Relaxed structures: Ga2AlP3

In Ga2AlP3, every Al atom was replaced by In or Sb. Each began in the structure of Ga2AlP3, and the atoms and the lattice relaxed within its symmetry.

Ga2InP3 (P3m1), relaxed in PBEsol (VASP):
{"group": "P3m1", "cell": {"a": 3.944, "c": 19.425}, "sites": [["Ga", "1a", 0, 0, 0.5103], ["Ga", "1a", 0, 0, 0.9896], ["Ga", "1b", "1/3", "2/3", 0.8298], ["Ga", "1c", "2/3", "1/3", 0.67], ["In", "1b", "1/3", "2/3", 0.3393], ["In", "1c", "2/3", "1/3", 0.1588], ["P", "1a", 0, 0, 0.3896], ["P", "1a", 0, 0, 0.8682], ["P", "1b", "1/3", "2/3", 0.2095], ["P", "1b", "1/3", "2/3", 0.7084], ["P", "1c", "2/3", "1/3", 0.0281], ["P", "1c", "2/3", "1/3", 0.5486]]}

Ga2SbP3 (P3m1), unstable to distortion according to a learned potential, relaxed in PBEsol (VASP):
{"group": "P3m1", "cell": {"a": 3.828, "c": 21.382}, "sites": [["Ga", "1a", 0, 0, 0.5284], ["Ga", "1a", 0, 0, 0.9695], ["Ga", "1b", "1/3", "2/3", 0.8226], ["Ga", "1c", "2/3", "1/3", 0.6754], ["P", "1a", 0, 0, 0.4162], ["P", "1a", 0, 0, 0.8589], ["P", "1b", "1/3", "2/3", 0.2065], ["P", "1b", "1/3", "2/3", 0.7119], ["P", "1c", "2/3", "1/3", 0.0057], ["P", "1c", "2/3", "1/3", 0.5645], ["Sb", "1b", "1/3", "2/3", 0.3503], ["Sb", "1c", "2/3", "1/3", 0.1402]]}

Ga2SbP3 (P3m1), held on the lattice of Ga2AlP3, relaxed in PBEsol (VASP):
{"group": "P3m1", "cell": {"a": 3.852, "c": 18.87}, "sites": [["Ga", "1a", 0, 0, 0.531], ["Ga", "1a", 0, 0, 0.9768], ["Ga", "1b", "1/3", "2/3", 0.8275], ["Ga", "1c", "2/3", "1/3", 0.6785], ["P", "1a", 0, 0, 0.4116], ["P", "1a", 0, 0, 0.8577], ["P", "1b", "1/3", "2/3", 0.2098], ["P", "1b", "1/3", "2/3", 0.7082], ["P", "1c", "2/3", "1/3", 0.0057], ["P", "1c", "2/3", "1/3", 0.5587], ["Sb", "1b", "1/3", "2/3", 0.3449], ["Sb", "1c", "2/3", "1/3", 0.1397]]}
